Computed properties of Cs2SiH2F4 (C2/m)

The starting structure is a calculated one from the Alexandria database (agm004565564).

We optimised the atoms and lattice with plane-wave r2SCAN in VASP, keeping the symmetry. We then ran the hybrid HSE06 (VASP) on the result. For comparison we relaxed it with PBEsol (VASP) and the machine-learned potential SevenNet-l3i5.

Computing times, on virtual CPUs of a shared AMD EPYC server
Method | k-points | One run
r2SCAN (VASP) | 5×5×6 | not given
r2SCAN (GPAW) | 5×5×6 | 5 min on 8 CPUs
PBEsol (VASP) | 5×5×6 | not given
r2SCAN-L (VASP) | 5×5×6 | not given
N12-SX (VASP) | 3×3×3 | not given
HSE06 (VASP) | 3×3×3 | not given
SevenNet-l3i5 | n/a | under 1 s on 1 CPU
One run is the wall time to compute the 9-atom cell from scratch, at fixed geometry with those k-points, plus any analysis of its bands, orbitals and charges, which differs between methods. Semilocal runs correct the energies, forces and stresses of HSE06 (VASP) for a coarse k-mesh, and a single run's time leaves them out.

The HSE06 k-mesh is coarse, which can put its gap about 0.05 eV off.

Property | Method and value
Band gap (eV) | r2SCAN gives 6.24, HSE06 gives 7.23, PBEsol gives 5.55
Formation energy (eV/atom) | r2SCAN gives −2.369, PBEsol gives −2.214, SevenNet-l3i5 gives −2.212
Volume per atom (Å³) | r2SCAN gives 17.19, PBEsol gives 17.02, SevenNet-l3i5 gives 19.20
Mean static permittivity | PBEsol gives 6.8
Bulk modulus (GPa) | PBEsol gives 20, SevenNet-l3i5 gives 10
Harmonic-mean electron mass (m_e) | r2SCAN gives 0.746, HSE06 gives 0.748, PBEsol gives 0.796
Mean electronic permittivity | PBEsol gives 2.42
Shear modulus (GPa) | PBEsol gives 8, SevenNet-l3i5 gives 5
Debye temperature from elasticity (K) | PBEsol gives 186, SevenNet-l3i5 gives 140
Highest TO phonon at Γ (cm⁻¹) | PBEsol gives 1915, SevenNet-l3i5 gives 2453

In r2SCAN the gap is indirect; the valence edge is mainly F p and H s; the conduction edge is mainly Cs d and Si s.

At 0 K, PBEsol finds no imaginary vibration at the zone centre.

Monoclinic, C2/m (No. 12), with a = 10.572 Å, b = 5.951 Å, c = 4.924 Å, β = 92.8°
H 4i (0.1089, 0, 0.810)
F 8j (0.0776, 0.210, 0.196)
Si 2a (0, 0, 0)
Cs 4i (0.3398, 0, 0.295)